Relaxed structures from a DFT study of interstitial Mo in Y3Al5O12 (Ia-3d)

They can include metastable forms and reference structures, such as a clean host or a free molecule. Learned potentials proposed many of the starting structures, and made any amorphous part.

A periodic cell (Al20MoO48Y12, charge +3, net moment 3 μB), relaxed in HSE06:
81
Lattice="6.0052 6.0052 -6.0052 6.0052 6.0052 6.0052 6.0052 -6.0052 -6.0052" pbc="T T T"
O 11.631 0.704 -10.258
Al 10.867 -0.799 -9.679
O 13.252 2.304 -8.635
O 9.274 1.334 -8.341
Mo 11.265 1.504 -8.272
Al 12.675 3.803 -7.866
O 8.376 3.429 -7.225
O 7.785 -0.369 -6.595
O 6.602 -4.185 -6.437
O 11.339 1.683 -6.282
O 12.679 4.295 -6.244
Al 9.008 -1.509 -6.031
Y 8.982 1.507 -5.983
Al 9.028 4.522 -6.01
Y 14.936 4.511 -5.933
Al 12 6.065 -5.92
O 6.611 1.814 -5.665
O 10.222 -0.414 -5.38
O 7.794 5.672 -5.41
O 13.8 6.437 -5.365
O 5.376 4.345 -5.253
O 8.406 -2.657 -4.797
O 14.366 2.583 -4.798
O 9.591 3.383 -4.787
Y 6.05 -2.9 -4.671
Y 11.97 3.005 -4.559
Al 6.079 2.901 -4.449
O 6.329 -0.561 -4.256
O 11.677 5.412 -4.191
O 12.358 0.561 -4.133
O 15.247 4.724 -3.677
O 8.66 1.198 -3.612
O 9.434 7.199 -3.606
O 13.133 8.459 -3.356
O 4.797 2.429 -3.346
O 7.252 3.576 -3.333
Al 7.444 0.11 -3.08
Y 7.668 5.915 -3.054
Al 9.067 8.928 -3.052
Y 10.501 0.013 -3.006
Y 4.464 0.059 -3.029
Al 9.049 2.995 -2.985
Al 14.922 2.954 -2.998
Al 10.573 6 -2.983
Y 13.561 6.014 -2.97
O 10.786 2.359 -2.664
O 13.192 3.607 -2.677
O 5.05 -2.381 -2.604
O 8.246 -1.337 -2.378
O 2.617 1.196 -2.375
O 9.433 4.784 -2.384
O 5.602 5.393 -2.053
O 6.342 0.588 -1.799
O 11.666 6.66 -1.783
Al 11.985 3.02 -1.571
Y 6.026 2.955 -1.466
Y 12.008 9.009 -1.499
O 8.428 2.633 -1.2
O 3.596 3.365 -1.242
O 9.597 8.703 -1.2
O 4.238 -0.35 -0.599
O 10.202 0.315 -0.598
O 7.749 6.339 -0.614
O 11.386 4.236 -0.431
Al 12.054 0.091 -0.065
Y 3.029 1.509 -0.032
Al 9.03 1.518 0.033
Y 9.009 4.508 -0.006
Al 11.988 6.024 -0.047
Al 8.969 7.501 -0.028
Al 6.022 5.975 0.157
O 6.575 4.217 0.35
O 5.37 1.818 0.38
O 10.202 6.387 0.574
O 9.617 2.679 1.254
Al 5.933 3.044 1.509
O 8.653 4.804 2.427
O 4.736 3.669 2.668
Al 8.843 3.046 2.98
Al 7.493 5.976 3.068
O 6.335 5.352 4.265

A periodic cell (Al20MoO48Y12, charge +2, net moment 2 μB), relaxed in HSE06:
81
Lattice="6.0052 6.0052 -6.0052 6.0052 6.0052 6.0052 6.0052 -6.0052 -6.0052" pbc="T T T"
O 11.695 0.584 -10.338
Al 10.894 -0.901 -9.765
O 13.172 2.354 -8.615
Mo 11.163 1.303 -8.423
O 9.184 1.315 -8.298
Al 12.131 3.217 -7.431
O 8.35 3.441 -7.199
O 7.787 -0.393 -6.582
O 6.645 -4.169 -6.407
O 11.449 1.865 -6.37
O 12.674 4.331 -6.287
Y 14.912 4.506 -6.053
Al 9.041 -1.493 -6.038
Y 8.958 1.512 -5.991
Al 9.045 4.523 -6.008
O 6.636 1.762 -5.689
O 10.272 -0.337 -5.479
O 7.831 5.671 -5.427
O 13.805 6.438 -5.39
O 5.397 4.253 -5.338
O 8.436 -2.621 -4.79
O 14.348 2.589 -4.82
O 9.638 3.377 -4.795
Y 6.055 -2.925 -4.551
Al 6.109 2.844 -4.476
Y 11.988 3.046 -4.466
O 6.343 -0.6 -4.208
O 12.369 0.604 -4.163
O 11.669 5.434 -4.21
O 15.25 4.708 -3.732
O 8.649 1.187 -3.618
O 9.413 7.232 -3.593
O 4.808 2.434 -3.37
O 7.298 3.537 -3.393
O 13.163 8.477 -3.368
Y 7.662 5.903 -3.081
Y 4.497 0.033 -3.003
Al 7.494 0.005 -3.01
Y 10.485 -0.004 -2.992
Al 9.056 2.974 -2.993
Al 14.943 2.961 -3.015
Al 10.568 6.03 -2.991
Y 13.569 6.01 -2.994
O 4.813 -2.486 -2.586
O 10.804 2.372 -2.63
O 13.201 3.613 -2.644
O 8.582 -1.24 -2.398
O 2.636 1.209 -2.392
O 9.445 4.788 -2.402
O 5.659 5.231 -2.151
O 6.373 0.629 -1.798
O 11.68 6.638 -1.786
Y 6.052 2.977 -1.492
Al 12 3.027 -1.513
Y 12.011 9.005 -1.514
O 3.603 3.371 -1.25
O 8.443 2.642 -1.206
O 9.62 8.663 -1.21
O 4.255 -0.356 -0.616
O 10.234 0.331 -0.588
O 7.762 6.35 -0.629
O 11.385 4.227 -0.381
Al 12.087 0.097 -0.092
Al 6.017 0.082 0.042
Y 3.042 1.53 -0.014
Al 9.044 1.515 0.022
Y 9.03 4.501 0.003
Al 12.008 5.99 -0.03
Al 8.992 7.498 -0.022
Al 6.065 6.023 0.132
O 6.591 4.246 0.339
O 5.385 1.832 0.367
O 10.218 6.385 0.589
O 9.613 2.662 1.242
Al 5.97 3.054 1.492
O 8.649 4.815 2.409
O 4.778 3.661 2.643
Al 3.037 3.006 2.984
Al 8.896 3.06 3.005
Al 7.505 6.001 3.036
O 6.358 5.38 4.24

A periodic cell (Al20MoO48Y12, charge +1, net moment 1 μB), relaxed in HSE06:
81
Lattice="6.0052 6.0052 -6.0052 6.0052 6.0052 6.0052 6.0052 -6.0052 -6.0052" pbc="T T T"
O 11.739 0.594 -10.353
Al 10.865 -0.834 -9.733
O 13.228 2.405 -8.609
Mo 11.195 1.326 -8.429
O 9.124 1.313 -8.3
Al 12.135 3.222 -7.443
O 8.345 3.454 -7.197
O 7.783 -0.4 -6.577
O 6.655 -4.173 -6.418
O 11.459 1.882 -6.352
O 12.68 4.33 -6.286
Al 6.092 -5.912 -6.093
Al 9.04 -1.495 -6.042
Y 8.976 1.511 -6.03
Al 9.048 4.523 -6.002
Y 14.923 4.505 -6.05
O 6.626 1.769 -5.696
O 10.272 -0.342 -5.478
O 7.837 5.67 -5.441
O 13.807 6.435 -5.386
O 5.378 4.271 -5.321
O 8.447 -2.619 -4.793
O 14.349 2.583 -4.82
O 9.647 3.374 -4.8
Y 6.052 -2.95 -4.522
Al 6.09 2.855 -4.478
Y 11.986 3.047 -4.464
O 6.349 -0.591 -4.209
O 12.367 0.598 -4.168
O 11.658 5.431 -4.212
O 15.239 4.691 -3.735
O 8.66 1.183 -3.625
O 9.424 7.24 -3.599
O 4.801 2.398 -3.373
O 7.304 3.505 -3.408
O 13.15 8.488 -3.377
Y 7.606 5.95 -3.052
Y 4.5 0.008 -2.996
Al 7.502 0.008 -3.013
Y 10.485 0 -2.997
Al 14.948 2.947 -3.017
Al 9.049 2.981 -3.002
Al 10.549 6.02 -2.992
Y 13.563 6.002 -2.984
O 4.803 -2.44 -2.573
O 10.802 2.376 -2.628
O 13.202 3.604 -2.641
O 8.6 -1.226 -2.392
O 2.634 1.195 -2.395
O 9.429 4.785 -2.389
O 5.674 5.161 -2.151
O 6.38 0.616 -1.795
O 11.67 6.626 -1.786
Y 6.055 2.982 -1.51
Al 11.999 3.028 -1.506
Y 12.016 9 -1.521
O 3.592 3.363 -1.254
O 8.442 2.634 -1.207
O 9.641 8.666 -1.199
O 4.259 -0.353 -0.608
O 10.237 0.336 -0.581
O 7.77 6.356 -0.614
O 11.379 4.222 -0.375
Al 6.019 0.082 0.043
Y 3.04 1.526 -0.005
Al 9.042 1.513 0.024
Y 9.03 4.5 -0.008
Al 12.007 5.985 -0.024
Al 9.002 7.497 -0.019
Al 6.057 6.033 0.105
O 6.588 4.251 0.332
O 5.389 1.835 0.36
O 10.219 6.378 0.591
O 9.608 2.659 1.243
Al 5.963 3.062 1.483
O 8.641 4.805 2.403
O 4.776 3.667 2.639
Al 3.035 3.006 2.986
Al 8.902 3.04 3.011
Al 7.503 5.992 3.029
O 6.353 5.377 4.238

A periodic cell (Al20MoO48Y12), relaxed in HSE06:
81
Lattice="6.0052 6.0052 -6.0052 6.0052 6.0052 6.0052 6.0052 -6.0052 -6.0052" pbc="T T T"
O 11.728 0.328 -10.198
Al 10.518 -0.05 -8.986
O 13.202 2.676 -8.723
O 9.393 1.196 -8.417
Al 11.989 3.054 -7.514
O 8.372 3.35 -7.215
O 7.814 -0.381 -6.599
O 11.42 1.809 -6.388
O 12.65 4.213 -6.353
O 6.334 -4.191 -6.293
Al 9.032 4.511 -6.057
Al 9.06 -1.506 -6.029
Al 11.984 0.007 -5.965
Y 9.008 1.501 -6.005
Y 15.003 4.506 -5.995
Al 12.052 5.979 -6
O 7.82 5.72 -5.675
O 6.629 1.786 -5.649
O 10.219 -0.346 -5.368
O 13.796 6.365 -5.384
O 8.679 -2.714 -4.816
O 14.393 2.647 -4.788
O 9.602 3.386 -4.811
Mo 7.508 -4.501 -4.507
Y 5.718 -2.707 -4.506
Al 6.007 2.987 -4.522
Y 12.013 3.003 -4.504
O 6.386 -0.534 -4.229
O 12.368 0.622 -4.221
O 11.628 5.415 -4.199
O 8.652 1.219 -3.625
O 15.362 4.797 -3.642
O 4.798 2.398 -3.386
O 7.233 3.538 -3.383
O 13.23 8.387 -3.361
O 9.292 7.195 -3.329
Y 4.504 0.03 -3.032
Al 7.525 0.018 -3.004
Y 10.51 0.012 -3.014
Al 9.037 2.962 -3.009
Al 15.009 3.032 -3.045
Al 10.503 5.984 -2.952
Y 13.513 6.007 -3.005
Al 14.974 9.003 -2.976
O 10.803 2.365 -2.657
Y 7.508 5.708 -2.707
O 4.695 -2.36 -2.555
O 13.207 3.596 -2.621
O 2.624 1.227 -2.468
O 8.682 -1.168 -2.406
O 9.459 4.692 -2.361
O 6.39 0.607 -1.794
O 11.665 6.645 -1.795
O 5.558 5.365 -1.691
Y 6.036 2.974 -1.502
Al 11.961 3.027 -1.496
Y 12.023 8.999 -1.502
O 3.645 3.453 -1.314
O 8.404 2.62 -1.209
O 9.607 8.683 -1.169
O 4.316 -0.448 -0.643
O 10.178 0.328 -0.598
O 11.37 4.317 -0.45
O 7.783 6.386 -0.537
Y 3.295 1.503 -0.296
Al 8.994 1.485 0.001
Y 8.98 4.506 0.028
Al 12.018 6.048 -0.029
Al 9.009 7.525 0.015
O 11.415 10.177 0.326
O 5.468 1.778 0.378
O 6.612 4.211 0.382
O 10.218 6.39 0.605
O 9.548 2.625 1.225
Al 6.022 3.002 1.518
O 8.625 4.797 2.396
O 4.837 3.6 2.675
Al 7.49 6.006 2.985
Al 3.066 3.066 3.066
O 6.334 5.409 4.171
Al 5.944 5.943 5.942

A periodic cell (Al20MoO48Y12, charge +6), relaxed in DD-RSH-CAM:
81
Lattice="6.0052 6.0052 -6.0052 6.0052 6.0052 6.0052 6.0052 -6.0052 -6.0052" pbc="T T T"
O 11.664 0.545 -10.147
Al 9.046 -2.894 -8.973
Al 10.488 -0.052 -8.976
O 13.203 2.403 -8.577
O 9.338 1.156 -8.422
Al 11.94 3.003 -7.498
O 8.365 3.499 -7.456
O 7.777 -0.354 -6.665
O 11.361 1.761 -6.398
O 6.583 -4.3 -6.32
O 12.512 4.207 -6.305
Al 8.942 -1.473 -6.009
Al 6.066 -0.062 -6.015
Al 11.852 -0.064 -5.984
Y 8.987 1.486 -5.986
Y 14.99 4.485 -6.012
Al 17.801 6.04 -5.852
O 6.592 1.782 -5.662
O 7.98 5.548 -5.607
O 10.128 -0.362 -5.396
Al 9.627 4.826 -5.256
O 13.766 6.322 -5.348
O 8.38 -2.588 -4.762
O 9.599 3.227 -4.747
Y 6.034 -3 -4.491
Y 11.901 2.894 -4.483
Al 6.014 3.003 -4.5
O 11.138 5.387 -4.436
O 6.449 -0.626 -4.231
O 12.191 0.619 -4.227
O 8.653 1.158 -3.584
O 15.358 4.768 -3.632
O 9.272 7.221 -3.587
O 7.209 3.598 -3.364
O 13.217 8.366 -3.372
O 4.765 2.393 -3.344
Y 4.702 0.048 -3.134
Al 15.061 8.811 -3.147
Al 8.954 -2.963 -2.977
Al 7.555 -0.051 -2.99
Y 10.485 -0.01 -2.988
Al 8.948 2.899 -2.966
Y 13.516 5.993 -2.972
Al 10.411 6.056 -2.943
Y 7.423 6.062 -2.833
O 4.741 -2.441 -2.694
O 13.211 3.538 -2.694
O 10.761 2.384 -2.576
O 2.498 0.935 -2.369
O 9.292 4.821 -2.409
O 8.651 -1.24 -2.332
O 6.385 0.539 -1.797
O 11.62 6.559 -1.831
O 5.607 5.388 -1.743
Mo 2.158 -0.753 -1.579
Al 12.03 2.932 -1.49
Y 6.023 3.016 -1.491
Y 11.853 8.834 -1.507
O 8.357 2.582 -1.216
O 3.518 3.347 -1.2
O 9.591 8.62 -1.193
O 3.973 -0.429 -0.839
O 10.149 0.316 -0.56
O 11.457 4.178 -0.375
O 7.833 6.302 -0.223
Al 6.126 0.045 -0.053
Y 9.122 4.398 -0.139
Al 8.941 1.462 -0.006
Al 9.15 7.451 -0.045
Y 3.062 1.675 0.164
O 5.394 1.741 0.351
O 6.54 4.199 0.382
O 11.384 10.211 0.371
O 10.277 6.297 0.61
O 9.585 2.611 1.156
O 8.421 8.245 1.385
Al 5.995 2.989 1.51
Al 7.865 6.547 1.907
O 8.557 4.918 2.491
O 4.773 3.562 2.661
O 6.418 5.349 4.395

A periodic cell (Al20MoO48Y12, charge +5, net moment 1 μB), relaxed in DD-RSH-CAM:
81
Lattice="6.0052 6.0052 -6.0052 6.0052 6.0052 6.0052 6.0052 -6.0052 -6.0052" pbc="T T T"
O 11.579 0.559 -10.135
Al 10.905 -1.092 -9.669
O 12.974 2.125 -8.627
O 9.413 1.397 -8.379
Mo 11.158 1.327 -8.305
Al 12.575 3.666 -7.814
O 8.409 3.39 -7.224
O 7.81 -0.339 -6.604
O 11.418 1.628 -6.479
O 6.558 -4.185 -6.389
O 12.619 4.287 -6.248
Al 9.018 -1.488 -6.014
Al 9.043 4.513 -6.022
Y 14.897 4.521 -5.952
Y 8.909 1.499 -5.864
Al 11.976 6.063 -5.925
O 6.633 1.799 -5.656
O 10.235 -0.362 -5.388
O 7.806 5.666 -5.42
O 13.78 6.444 -5.405
O 5.438 4.321 -5.333
O 8.42 -2.645 -4.77
O 14.38 2.613 -4.799
O 9.606 3.354 -4.795
Y 6.053 -2.858 -4.675
Al 6.167 2.924 -4.48
Y 11.995 3.016 -4.535
O 6.302 -0.562 -4.261
O 12.365 0.604 -4.152
O 11.673 5.441 -4.183
O 15.225 4.781 -3.68
O 8.641 1.154 -3.562
O 9.41 7.221 -3.57
O 4.845 2.784 -3.342
O 7.29 3.604 -3.333
O 13.18 8.475 -3.344
Al 7.422 0.039 -3.061
Y 4.452 0.082 -3.051
Y 7.719 5.882 -3.108
Y 10.544 0.046 -2.99
Al 9.079 2.996 -2.96
Al 14.893 3.022 -2.983
Al 10.577 6.029 -2.971
Y 13.516 6.02 -3.016
O 10.797 2.362 -2.663
O 13.166 3.613 -2.675
O 4.975 -2.504 -2.61
O 8.099 -1.478 -2.395
O 2.656 1.255 -2.414
O 9.464 4.788 -2.401
O 5.571 5.465 -2.006
O 6.309 0.619 -1.837
O 11.677 6.679 -1.784
Al 11.979 3.018 -1.553
Y 12.022 9.026 -1.496
Y 6.101 2.901 -1.426
O 8.459 2.643 -1.198
O 3.566 3.391 -1.224
O 9.526 8.699 -1.233
O 4.231 -0.348 -0.604
O 10.202 0.309 -0.583
O 7.766 6.321 -0.584
O 11.404 4.252 -0.434
Al 12.053 0.068 -0.073
Al 11.989 6.03 -0.058
Y 3.033 1.523 -0.04
Al 9.036 1.52 0.038
Y 9.045 4.526 -0.027
Al 8.964 7.513 -0.022
Al 6.067 5.936 0.186
O 5.377 1.813 0.401
O 6.577 4.202 0.361
O 10.221 6.432 0.581
O 9.609 2.688 1.259
Al 5.962 3.03 1.52
O 8.657 4.861 2.432
O 4.771 3.677 2.674
Al 3.124 2.957 2.938
Al 8.853 3.156 2.96
Al 7.511 6.046 3.053
O 6.373 5.404 4.245

A periodic cell (Al20MoO48Y12, charge +4, net moment 2 μB), relaxed in DD-RSH-CAM:
81
Lattice="6.0052 6.0052 -6.0052 6.0052 6.0052 6.0052 6.0052 -6.0052 -6.0052" pbc="T T T"
O 11.623 0.744 -10.175
Al 10.867 -0.792 -9.668
O 13.179 2.261 -8.629
O 9.382 1.365 -8.409
Mo 11.231 1.506 -8.247
Al 12.67 3.787 -7.861
O 8.393 3.393 -7.225
O 7.796 -0.347 -6.599
O 6.579 -4.181 -6.423
O 11.418 1.654 -6.401
O 12.667 4.288 -6.251
Al 9.016 -1.498 -6.032
Al 9.027 4.512 -6.019
Y 8.901 1.507 -5.908
Y 14.927 4.511 -5.924
Al 11.993 6.055 -5.923
O 6.591 1.832 -5.659
O 10.221 -0.373 -5.403
O 7.79 5.664 -5.418
O 13.8 6.433 -5.376
O 5.392 4.383 -5.21
O 8.416 -2.648 -4.794
O 14.378 2.586 -4.799
O 9.596 3.358 -4.802
Y 6.069 -2.874 -4.682
Y 11.995 3.014 -4.547
Al 6.077 2.922 -4.439
O 6.321 -0.548 -4.264
O 11.684 5.42 -4.187
O 12.352 0.557 -4.145
O 15.255 4.732 -3.664
O 8.653 1.18 -3.593
O 9.423 7.195 -3.584
O 13.139 8.464 -3.35
O 4.807 2.453 -3.336
O 7.261 3.564 -3.325
Al 7.434 0.089 -3.076
Y 7.681 5.893 -3.065
Al 9.071 8.921 -3.057
Y 10.513 0.015 -2.999
Y 4.454 0.089 -3.046
Al 9.059 2.991 -2.975
Al 14.925 2.964 -2.991
Al 10.576 6.003 -2.984
Y 13.548 6.002 -2.992
O 10.793 2.362 -2.673
O 13.188 3.598 -2.682
O 5.054 -2.428 -2.6
O 8.201 -1.374 -2.392
O 2.613 1.213 -2.386
O 9.444 4.779 -2.407
O 5.595 5.44 -2.049
O 6.332 0.571 -1.809
O 11.674 6.655 -1.79
Al 11.985 3.015 -1.573
Y 6.047 2.922 -1.456
Y 11.996 9.005 -1.51
O 8.45 2.629 -1.201
O 3.58 3.37 -1.233
O 9.564 8.7 -1.208
O 4.23 -0.357 -0.585
O 10.211 0.319 -0.562
O 7.755 6.32 -0.598
O 11.407 4.239 -0.44
Al 12.06 0.097 -0.07
Al 11.977 6.028 -0.056
Y 3.031 1.507 -0.034
Al 9.029 1.521 0.04
Y 9.028 4.509 -0.023
Al 8.964 7.498 -0.026
Al 6.042 5.931 0.169
O 5.38 1.801 0.384
O 6.557 4.197 0.353
O 10.204 6.391 0.556
O 9.597 2.696 1.252
Al 5.933 3.024 1.508
O 8.648 4.822 2.443
O 4.736 3.652 2.661
Al 8.82 3.089 2.96
Al 7.493 5.998 3.064
O 6.34 5.371 4.262

A periodic cell (Al20MoO48Y12, charge +3, net moment 3 μB), relaxed in DD-RSH-CAM:
81
Lattice="6.0052 6.0052 -6.0052 6.0052 6.0052 6.0052 6.0052 -6.0052 -6.0052" pbc="T T T"
O 11.624 0.719 -10.263
Al 10.865 -0.782 -9.699
O 13.258 2.29 -8.629
O 9.274 1.358 -8.343
Mo 11.267 1.506 -8.272
Al 12.696 3.79 -7.866
O 8.375 3.434 -7.223
O 7.791 -0.366 -6.584
O 6.589 -4.176 -6.441
O 11.34 1.657 -6.279
O 12.677 4.293 -6.252
Al 9.009 -1.508 -6.026
Y 8.977 1.507 -5.982
Al 9.023 4.522 -6.013
Y 14.928 4.509 -5.927
Al 12 6.065 -5.922
O 6.592 1.826 -5.669
O 10.22 -0.419 -5.379
O 7.796 5.676 -5.418
O 13.801 6.437 -5.377
O 5.386 4.357 -5.23
O 8.415 -2.662 -4.799
O 14.379 2.582 -4.799
O 9.581 3.378 -4.795
Y 6.065 -2.885 -4.672
Y 11.973 3.009 -4.566
Al 6.076 2.906 -4.446
O 6.331 -0.536 -4.265
O 11.685 5.426 -4.192
O 12.359 0.544 -4.112
O 15.254 4.726 -3.675
O 8.665 1.187 -3.594
O 9.438 7.19 -3.593
O 13.114 8.476 -3.358
O 4.804 2.433 -3.342
O 7.262 3.55 -3.335
Al 7.442 0.106 -3.078
Y 7.671 5.9 -3.068
Al 9.064 8.91 -3.052
Y 10.503 0.011 -2.997
Y 4.464 0.054 -3.033
Al 9.051 2.99 -2.987
Al 14.924 2.954 -2.999
Al 10.58 5.997 -2.985
Y 13.568 6.011 -2.97
O 10.789 2.374 -2.673
O 13.194 3.593 -2.683
O 5.096 -2.385 -2.614
O 8.224 -1.347 -2.39
O 2.623 1.196 -2.384
O 9.435 4.785 -2.403
O 5.611 5.397 -2.099
O 6.339 0.582 -1.807
O 11.675 6.644 -1.787
Al 11.986 3.022 -1.578
Y 6.03 2.96 -1.468
Y 11.999 9.008 -1.501
O 8.445 2.638 -1.197
O 3.576 3.366 -1.239
O 9.58 8.7 -1.197
O 4.236 -0.353 -0.58
O 10.198 0.318 -0.58
O 7.746 6.334 -0.591
O 11.405 4.234 -0.432
Al 12.054 0.11 -0.062
Y 3.034 1.506 -0.037
Al 9.026 1.522 0.035
Y 9.011 4.511 -0.01
Al 11.989 6.029 -0.05
Al 8.967 7.497 -0.024
Al 6.024 5.977 0.191
O 5.381 1.818 0.374
O 6.551 4.219 0.352
O 10.199 6.382 0.558
O 9.593 2.686 1.255
Al 5.919 3.044 1.503
O 8.65 4.8 2.45
O 4.726 3.652 2.669
Al 8.81 3.042 2.977
Al 7.499 5.976 3.082
O 6.333 5.369 4.275

A periodic cell (Al20MoO48Y12, charge +2, net moment 2 μB), relaxed in DD-RSH-CAM:
81
Lattice="6.0052 6.0052 -6.0052 6.0052 6.0052 6.0052 6.0052 -6.0052 -6.0052" pbc="T T T"
O 11.69 0.584 -10.357
Al 10.891 -0.893 -9.794
O 13.169 2.353 -8.619
Mo 11.152 1.293 -8.427
O 9.161 1.332 -8.297
Al 12.126 3.194 -7.433
O 8.355 3.448 -7.191
O 7.791 -0.389 -6.565
O 6.633 -4.158 -6.406
O 11.468 1.857 -6.363
O 12.654 4.318 -6.296
Y 14.895 4.502 -6.061
Al 9.044 -1.489 -6.038
Y 8.949 1.515 -5.989
Al 9.045 4.527 -6.008
O 6.619 1.766 -5.687
O 10.273 -0.331 -5.493
O 7.837 5.679 -5.435
O 13.806 6.433 -5.405
O 5.405 4.249 -5.323
O 8.451 -2.622 -4.793
O 14.359 2.588 -4.823
O 9.632 3.375 -4.802
Y 6.064 -2.911 -4.549
Al 6.105 2.845 -4.471
Y 11.986 3.053 -4.464
O 6.341 -0.587 -4.203
O 11.674 5.449 -4.21
O 12.367 0.592 -4.142
O 15.253 4.705 -3.735
O 8.658 1.178 -3.6
O 9.413 7.229 -3.582
O 4.815 2.431 -3.364
O 7.309 3.505 -3.395
O 13.155 8.499 -3.367
Y 7.667 5.886 -3.099
Y 4.496 0.041 -3.002
Al 7.497 0.002 -3.008
Y 10.485 -0.006 -2.978
Al 9.058 2.97 -2.992
Al 14.943 2.962 -3.017
Al 10.57 6.031 -2.993
Y 13.574 6.01 -2.994
O 4.818 -2.502 -2.585
O 10.807 2.391 -2.631
O 13.201 3.604 -2.65
O 8.584 -1.243 -2.41
O 2.639 1.212 -2.402
O 9.444 4.792 -2.419
O 5.674 5.209 -2.208
O 6.373 0.615 -1.802
O 11.686 6.624 -1.791
Y 6.056 2.979 -1.497
Al 12.003 3.033 -1.516
Y 12.014 9.002 -1.515
O 8.458 2.647 -1.202
O 3.586 3.373 -1.248
O 9.602 8.66 -1.208
O 4.252 -0.349 -0.602
O 10.227 0.331 -0.578
O 7.761 6.343 -0.602
O 11.402 4.228 -0.38
Al 12.087 0.116 -0.091
Al 6.018 0.08 0.04
Y 3.05 1.535 -0.016
Al 9.04 1.517 0.024
Y 9.035 4.501 0.003
Al 12.009 5.993 -0.033
Al 8.99 7.494 -0.02
Al 6.073 6.026 0.168
O 6.572 4.248 0.34
O 5.4 1.835 0.362
O 10.217 6.381 0.572
O 9.594 2.666 1.242
Al 5.966 3.055 1.491
O 8.652 4.821 2.433
O 4.78 3.648 2.647
Al 3.041 3.001 2.984
Al 8.885 3.064 3.011
Al 7.509 6.003 3.049
O 6.357 5.398 4.251

A periodic cell (Al20MoO48Y12, charge +1, net moment 1 μB), relaxed in DD-RSH-CAM:
81
Lattice="6.0052 6.0052 -6.0052 6.0052 6.0052 6.0052 6.0052 -6.0052 -6.0052" pbc="T T T"
O 11.738 0.586 -10.374
Al 10.865 -0.836 -9.767
O 13.228 2.416 -8.613
Mo 11.19 1.316 -8.441
O 9.098 1.334 -8.296
Al 12.13 3.201 -7.441
O 8.351 3.461 -7.188
O 7.788 -0.395 -6.561
O 6.644 -4.165 -6.419
O 11.478 1.875 -6.342
O 12.662 4.319 -6.292
Al 6.095 -5.897 -6.096
Y 14.908 4.5 -6.056
Al 9.044 -1.491 -6.041
Y 8.968 1.514 -6.03
Al 9.048 4.529 -6.001
O 6.609 1.772 -5.696
O 10.272 -0.336 -5.491
O 7.843 5.678 -5.45
O 13.808 6.431 -5.4
O 5.386 4.262 -5.311
O 8.462 -2.619 -4.797
O 14.361 2.581 -4.822
O 9.64 3.373 -4.806
Y 6.054 -2.943 -4.519
Al 6.087 2.852 -4.474
Y 11.984 3.056 -4.463
O 6.348 -0.577 -4.205
O 11.663 5.446 -4.21
O 12.366 0.586 -4.148
O 15.243 4.688 -3.739
O 8.669 1.175 -3.605
O 9.422 7.238 -3.587
O 4.807 2.394 -3.368
O 7.313 3.47 -3.41
O 13.142 8.513 -3.376
Y 7.602 5.94 -3.065
Y 4.5 0.013 -2.992
Al 7.504 0.006 -3.011
Y 10.485 0 -2.984
Al 14.949 2.948 -3.018
Al 9.051 2.977 -3.001
Al 10.55 6.022 -2.993
Y 13.571 6.001 -2.984
O 4.808 -2.449 -2.569
O 10.805 2.396 -2.63
O 13.202 3.594 -2.646
O 8.602 -1.227 -2.404
O 2.638 1.198 -2.403
O 9.426 4.791 -2.407
O 5.682 5.133 -2.212
O 6.381 0.602 -1.797
O 11.677 6.611 -1.792
Y 6.059 2.983 -1.514
Al 12.003 3.033 -1.508
Y 12.017 8.996 -1.524
O 3.576 3.364 -1.251
O 8.456 2.638 -1.2
O 9.625 8.663 -1.197
O 4.258 -0.347 -0.593
O 10.23 0.335 -0.572
O 7.768 6.349 -0.591
O 11.395 4.222 -0.373
Al 6.021 0.079 0.042
Y 3.047 1.531 -0.007
Al 9.04 1.515 0.027
Y 9.034 4.499 -0.007
Al 12.008 5.986 -0.027
Al 8.999 7.494 -0.018
Al 6.065 6.038 0.145
O 6.568 4.254 0.332
O 5.403 1.837 0.357
O 10.217 6.374 0.573
O 9.588 2.662 1.244
Al 5.959 3.065 1.481
O 8.645 4.812 2.425
O 4.776 3.656 2.643
Al 3.036 3.005 2.985
Al 8.889 3.047 3.018
Al 7.507 5.994 3.042
O 6.352 5.391 4.245
